Cubic Cs2PtAuF6 from first principles

This crystal was modelled from Cs2PdAgF6 (Fm-3m; itself made from Rb2PdAgF6 by substitution) by replacing Ag by Au, then replacing Pd by Pt.

Quantum ESPRESSO relaxed the cell in PBE, with GBRV 1.5 ultrasoft PBE pseudopotentials, cutoffs of 45 Ry for the orbitals and 360 Ry for the density, and Gaussian smearing of 0.1 eV. A copy was also relaxed with the machine-learned potential CHGNet 0.3.0.

Computing times, on virtual CPUs of a shared server
Method | k-points | One run
PBE (Quantum ESPRESSO) | 6×6×6 | 2.3 min on 2 CPUs
CHGNet 0.3.0 | n/a | under 1 s on 1 CPU
One run is the wall time to compute the 10-atom cell from scratch, at fixed geometry with those k-points, plus any analysis of its bands, orbitals and charges, which differs between methods.

A machine-learned potential finds that this structure, once disturbed, distorts and gains at least 53 meV per atom. The density of states is a broadened average over interpolated bands, and can be 20% or more from the value at the Fermi level itself.

The crystal is cubic (Fm-3m). Its primitive cell in POSCAR format:
Cs2PtAuF6
1.0
0 4.6129 4.6129
4.6129 0 4.6129
4.6129 4.6129 0
F Pt Au Cs
6 1 1 2
Direct
0.2228 0.2228 0.7772
0.2228 0.7772 0.7772
0.7772 0.7772 0.2228
0.2228 0.7772 0.2228
0.7772 0.2228 0.7772
0.7772 0.2228 0.2228
0 0 0
0.5 0.5 0.5
0.25 0.25 0.25
0.75 0.75 0.75

Formation energy (eV/atom): PBE gives −1.699
Volume per atom (Å³): PBE gives 19.63, CHGNet 0.3.0 gives 19.72
Bulk modulus (GPa): CHGNet 0.3.0 gives 41
Density of states at E_F (states/eV per atom): PBE gives 0.18

It has no band gap in PBE.

At 0 K, CHGNet 0.3.0 finds it unstable, with imaginary vibration at the zone centre (down to 54i cm⁻¹).